Cr2W2O9 (Fddd)

The starting structure is that of Te2V2O9 (Fdd2), with V replaced by Cr, and Te replaced by W.

VASP relaxed the atoms and the lattice in PBE+U, with PBE PAW potentials (O, Cr_pv, W_sv), a 520 eV cutoff, Gaussian smearing of 0.05 eV, U = 3.7 eV on Cr d, U = 6.2 eV on W d and 5×5×5 k-points along the computed cell's own vectors. r2SCAN was run once at that geometry, with no U, from the same starting spins. Its potential for Cr has the 3p shell in the core. The spins are collinear and spin–orbit coupling is left out, so no moment has an orbital part. An atom's moment is the part within a sphere round it, so the atoms' moments needn't add up to the cell's. In a test, such moments on V to Ni lay typically 0.2 to 0.4 μB from measured ordered moments. In a test, a search of spin orders like the one below ended with antiparallel spins for three in four known antiferromagnets, and with parallel ones for seven in eight ferromagnets.

Computing times, on virtual CPUs of a shared server
Method | k-points | Work | Runs | Total CPU time
PBE+U (VASP) | 5×5×5 | 1 cell of 26 atoms, relaxed | 6 | 7.6 h
r2SCAN (VASP) | 5×5×5 | 1 cell of 26 atoms, fixed geometry | 1 | 2.3 h
A total includes any relaxation, mostly from another method's geometry, and further runs for band edges, spin states, other properties or references, whose cells and meshes can differ.

The atoms moved far, or the cell changed much in shape, as it relaxed. So its bonds may not be those of the starting structure. The PBE+U formation energy is against the pure elements, each relaxed by the same method but with no U on Cr or W. It includes the fitted corrections of Wang et al. (2021) that the Materials Project uses: −0.687 eV for each O, −1.999 eV for each Cr and −4.438 eV for each W. In a test on known compounds, such values lay typically 0.05 eV per atom from measured enthalpies, and over 0.18 in one case of ten. It doesn't show whether the crystal is stable against other compounds.

Property | Method and value
Net spin moment of the 26-atom cell | PBE+U gives 0.00 μB, r2SCAN gives 0.00 μB
Formation energy | PBE+U gives −2.080 eV/atom
Volume | PBE+U gives 13.74 Å³ per atom

In PBE+U the state given has antiparallel spins that cancel, and a gap at the computed k-points. Its spins started with sizes of 4 μB on Cr. The crystal was first relaxed from a start with parallel spins, and two other patterns of signs were then tried at that geometry. The lower lay 32 meV per atom of Cr below the first state, so it was relaxed in its turn and is the one given. The first had parallel spins, with a net moment of 12.00 μB for this cell. An order that wasn't tried may lie lower. The relaxation kept the symmetry of the atoms and their starting spins. Any distortions of under 0.02 Å were then averaged out. The crystal started in the space group Fdd2 and ended in Fddd. That change may belong to this one state at 0 K, and need not be seen in a sample.

The crystal is orthorhombic (Fddd). Its 26-atom cell in fractional coordinates:
a, b, c = 4.861, 4.861, 15.53 Å; α, β, γ = 99.36°, 80.64°, 92.22°
O 0.2964 0.2499 0.881
O 0.9275 0.1188 0.619
O 0.1188 0.9275 0.381
O 0.2986 0.2986 0.5
O 0.1375 0.3711 0.3003
O 0.2499 0.2964 0.119
O 0.5973 0.5508 0.381
O 0.7097 0.4761 0.1997
O 0.9197 0.7284 0.881
O 0.8207 0.1878 0.8003
O 0.0265 0.6594 0.6997
O 0.3711 0.1375 0.6997
O 0.5486 0.5486 0
O 0.7284 0.9197 0.119
O 0.1878 0.8207 0.1997
O 0.5508 0.5973 0.619
O 0.4761 0.7097 0.8003
O 0.6594 0.0265 0.3003
Cr 0.7008 0.8964 0.6957
Cr 0.1464 0.9508 0.8043
Cr 0.9508 0.1464 0.1957
Cr 0.8964 0.7008 0.3043
W 0.4853 0.6119 0.1266
W 0.2353 0.3619 0.6266
W 0.6119 0.4853 0.8734
W 0.3619 0.2353 0.3734

Spin moments in μB, in the same order of atoms:
PBE+U: 0.02 −0.02 0.02 0.00 0.00 −0.02 0.02 0.00 0.02 0.00 0.00 0.00 0.00 −0.02 0.00 −0.02 0.00 0.00 2.86 −2.86 2.86 −2.86 0.08 0.08 −0.08 −0.08
r2SCAN: 0.01 −0.01 0.01 0.00 −0.01 −0.01 0.01 0.01 0.01 −0.01 0.01 0.01 0.00 −0.01 0.01 −0.01 −0.01 −0.01 2.76 −2.76 2.76 −2.76 0.08 0.08 −0.08 −0.08